Relaxed structures: Sc2TiSiO7

A uniaxial stress strained Sc2TiSiO7 along [100]. Positive strain is tensile. Indices refer to the conventional cell of the ordered crystal (Cm). The atoms and the rest of the lattice relaxed, so that the only stress is the imposed one.

Sc2TiSiO7 (Cm), -0.5% uniaxial strain along [100], relaxed in PBEsol (VASP):
{"group": "Cm", "cell": {"a": 6.37, "b": 8.69, "c": 4.959, "beta": 101.74}, "sites": [["O", "2a", 0.077, 0.5, 0.3087], ["O", "2a", 0.4018, 0, 0.7614], ["O", "2a", 0.4875, 0.5, 0.4733], ["O", "4b", 0.24, 0.1768, 0.1997], ["O", "4b", 0.2685, 0.3437, 0.7828], ["Sc", "4b", 0.4976, 0.1914, 0.9976], ["Si", "2a", 0.2681, 0.5, 0.5938], ["Ti", "2a", 0.2533, 0, 0.4025]]}

Sc2TiSiO7 (Cm), +0.5% uniaxial strain along [100], relaxed in PBEsol (VASP):
{"group": "Cm", "cell": {"a": 6.434, "b": 8.648, "c": 4.946, "beta": 101.74}, "sites": [["O", "2a", 0.0774, 0.5, 0.3083], ["O", "2a", 0.4014, 0, 0.7622], ["O", "2a", 0.4872, 0.5, 0.4727], ["O", "4b", 0.2409, 0.177, 0.2], ["O", "4b", 0.268, 0.3434, 0.7821], ["Sc", "4b", 0.4978, 0.192, 0.9983], ["Si", "2a", 0.2687, 0.5, 0.5919], ["Ti", "2a", 0.252, 0, 0.404]]}

Sc2TiSiO7 (Cm), +1% uniaxial strain along [100], relaxed in PBEsol (VASP):
{"group": "Cm", "cell": {"a": 6.466, "b": 8.629, "c": 4.939, "beta": 101.75}, "sites": [["O", "2a", 0.0778, 0.5, 0.3079], ["O", "2a", 0.4014, 0, 0.7625], ["O", "2a", 0.4871, 0.5, 0.4727], ["O", "4b", 0.2412, 0.1769, 0.2], ["O", "4b", 0.2677, 0.3432, 0.7819], ["Sc", "4b", 0.4979, 0.1923, 0.9987], ["Si", "2a", 0.269, 0.5, 0.5912], ["Ti", "2a", 0.2511, 0, 0.4047]]}

Sc2TiSiO7 (Cm), +1% uniaxial strain along [100], other dimensions held, relaxed in PBEsol (VASP):
{"group": "Cm", "cell": {"a": 6.466, "b": 8.669, "c": 4.955, "beta": 101.85}, "sites": [["O", "2a", 0.0781, 0.5, 0.3088], ["O", "2a", 0.4018, 0, 0.7616], ["O", "2a", 0.4875, 0.5, 0.4742], ["O", "4b", 0.2402, 0.176, 0.1984], ["O", "4b", 0.2684, 0.3437, 0.7827], ["Sc", "4b", 0.4976, 0.1917, 0.9984], ["Si", "2a", 0.2693, 0.5, 0.5925], ["Ti", "2a", 0.2508, 0, 0.4039]]}
